CuZn2O3 (P63mc)

CuZn2O3 was derived from MgZn2O3 (P63mc; itself made from ZnO by substitution) by replacing Mg by Cu.

How was it computed?
Structure relaxed by PBE in the program VASP. Relaxed separately: the machine-learned potential MACE-MPA-0.

Computing times, on virtual CPUs of a shared server
Method | k-points | One run
PBE (VASP) | 10×10×2 | 3.7 min on 1 CPU
r2SCAN+D3(BJ) (VASP) | 10×10×2 | 7.2 min on 4 CPUs
MACE-MPA-0 | n/a | under 1 s on 1 CPU
One run is the wall time to compute the 12-atom cell from scratch, at fixed geometry with those k-points, plus any analysis of its bands, orbitals and charges, which differs between methods.

The density of states is a broadened average over interpolated bands, and can be 20% or more from the value at the Fermi level itself. The orbitals' densities at the program's own Fermi level add up to more than the PBE density of states. Two such values in three are over 10% too low, and some by half.

Where are the atoms?
Hexagonal, P63mc (No. 186), with a = 3.258 Å, c = 15.932 Å
O 2b (1/3, 2/3, 0.2054), 2b (2/3, 1/3, 0.3732), 2b (2/3, 1/3, 0.0396)
Cu 2b (2/3, 1/3, 0.1683)
Zn 2b (1/3, 2/3, 0.3326), 2b (1/3, 2/3, 0.0006)

What does the calculation predict?
Formation energy (eV/atom): PBE gives −1.072, MACE-MPA-0 gives −1.209
Volume per atom (Å³): PBE gives 12.20, MACE-MPA-0 gives 12.22
Bulk modulus (GPa): MACE-MPA-0 gives 127
Density of states within 0.4 eV of E_F (states/eV per atom): PBE gives 0.51

It has no band gap in PBE, and the states at the Fermi level are mainly Cu d and O p.

What is known of its stability?
At 0 K, MACE-MPA-0 finds no imaginary vibration in a supercell of 48 atoms.